Relaxed structures: GaAlPSb

Hydrostatic pressure was applied to GaAlPSb. The atoms and the lattice relaxed at each pressure.

GaAlPSb (P-4m2), at 1.5 GPa, relaxed in r2SCAN (VASP):
{"group": "P-4m2", "cell": {"a": 4.075, "c": 11.557}, "sites": [["Al", "2g", 0, 0.5, 0.1112], ["Ga", "2g", 0, 0.5, 0.6111], ["P", "1b", 0.5, 0.5, 0], ["P", "1c", 0.5, 0.5, 0.5], ["Sb", "2e", 0, 0, 0.2512]]}

GaAlPSb (P-4m2), at 1.5 GPa, relaxed in PBEsol (VASP):
{"group": "P-4m2", "cell": {"a": 4.066, "c": 11.517}, "sites": [["Al", "2g", 0, 0.5, 0.1112], ["Ga", "2g", 0, 0.5, 0.6106], ["P", "1b", 0.5, 0.5, 0], ["P", "1c", 0.5, 0.5, 0.5], ["Sb", "2e", 0, 0, 0.2517]]}

GaAlPSb (P-4m2), at 1.5 GPa, relaxed in MS0 (VASP):
{"group": "P-4m2", "cell": {"a": 4.071, "c": 11.617}, "sites": [["Al", "2g", 0, 0.5, 0.1114], ["Ga", "2g", 0, 0.5, 0.6119], ["P", "1b", 0.5, 0.5, 0], ["P", "1c", 0.5, 0.5, 0.5], ["Sb", "2e", 0, 0, 0.2515]]}

GaAlPSb (P-4m2), at 3 GPa, relaxed in r2SCAN (VASP):
{"group": "P-4m2", "cell": {"a": 4.048, "c": 11.484}, "sites": [["Al", "2g", 0, 0.5, 0.1111], ["Ga", "2g", 0, 0.5, 0.6108], ["P", "1b", 0.5, 0.5, 0], ["P", "1c", 0.5, 0.5, 0.5], ["Sb", "2e", 0, 0, 0.2512]]}

GaAlPSb (P-4m2), at 3 GPa, relaxed in PBEsol (VASP):
{"group": "P-4m2", "cell": {"a": 4.039, "c": 11.441}, "sites": [["Al", "2g", 0, 0.5, 0.111], ["Ga", "2g", 0, 0.5, 0.6104], ["P", "1b", 0.5, 0.5, 0], ["P", "1c", 0.5, 0.5, 0.5], ["Sb", "2e", 0, 0, 0.2517]]}

GaAlPSb (P-4m2), at 3 GPa, relaxed in MS0 (VASP):
{"group": "P-4m2", "cell": {"a": 4.041, "c": 11.545}, "sites": [["Al", "2g", 0, 0.5, 0.1114], ["Ga", "2g", 0, 0.5, 0.6113], ["P", "1b", 0.5, 0.5, 0], ["P", "1c", 0.5, 0.5, 0.5], ["Sb", "2e", 0, 0, 0.2518]]}

GaAlPSb (P-4m2), at 4.5 GPa, relaxed in r2SCAN (VASP):
{"group": "P-4m2", "cell": {"a": 4.025, "c": 11.416}, "sites": [["Al", "2g", 0, 0.5, 0.1109], ["Ga", "2g", 0, 0.5, 0.6106], ["P", "1b", 0.5, 0.5, 0], ["P", "1c", 0.5, 0.5, 0.5], ["Sb", "2e", 0, 0, 0.2513]]}

GaAlPSb (P-4m2), at 4.5 GPa, relaxed in PBEsol (VASP):
{"group": "P-4m2", "cell": {"a": 4.015, "c": 11.371}, "sites": [["Al", "2g", 0, 0.5, 0.1109], ["Ga", "2g", 0, 0.5, 0.6102], ["P", "1b", 0.5, 0.5, 0], ["P", "1c", 0.5, 0.5, 0.5], ["Sb", "2e", 0, 0, 0.2517]]}

GaAlPSb (P-4m2), at 4.5 GPa, relaxed in MS0 (VASP):
{"group": "P-4m2", "cell": {"a": 4.015, "c": 11.478}, "sites": [["Al", "2g", 0, 0.5, 0.1113], ["Ga", "2g", 0, 0.5, 0.611], ["P", "1b", 0.5, 0.5, 0], ["P", "1c", 0.5, 0.5, 0.5], ["Sb", "2e", 0, 0, 0.252]]}

GaAlPSb (P-4m2), at 6 GPa, relaxed in r2SCAN (VASP):
{"group": "P-4m2", "cell": {"a": 4.002, "c": 11.352}, "sites": [["Al", "2g", 0, 0.5, 0.1108], ["Ga", "2g", 0, 0.5, 0.6104], ["P", "1b", 0.5, 0.5, 0], ["P", "1c", 0.5, 0.5, 0.5], ["Sb", "2e", 0, 0, 0.2513]]}

GaAlPSb (P-4m2), at 6 GPa, relaxed in PBEsol (VASP):
{"group": "P-4m2", "cell": {"a": 3.992, "c": 11.305}, "sites": [["Al", "2g", 0, 0.5, 0.1107], ["Ga", "2g", 0, 0.5, 0.61], ["P", "1b", 0.5, 0.5, 0], ["P", "1c", 0.5, 0.5, 0.5], ["Sb", "2e", 0, 0, 0.2518]]}

GaAlPSb (P-4m2), at 6 GPa, relaxed in MS0 (VASP):
{"group": "P-4m2", "cell": {"a": 3.993, "c": 11.402}, "sites": [["Al", "2g", 0, 0.5, 0.1113], ["Ga", "2g", 0, 0.5, 0.6104], ["P", "1b", 0.5, 0.5, 0], ["P", "1c", 0.5, 0.5, 0.5], ["Sb", "2e", 0, 0, 0.2523]]}
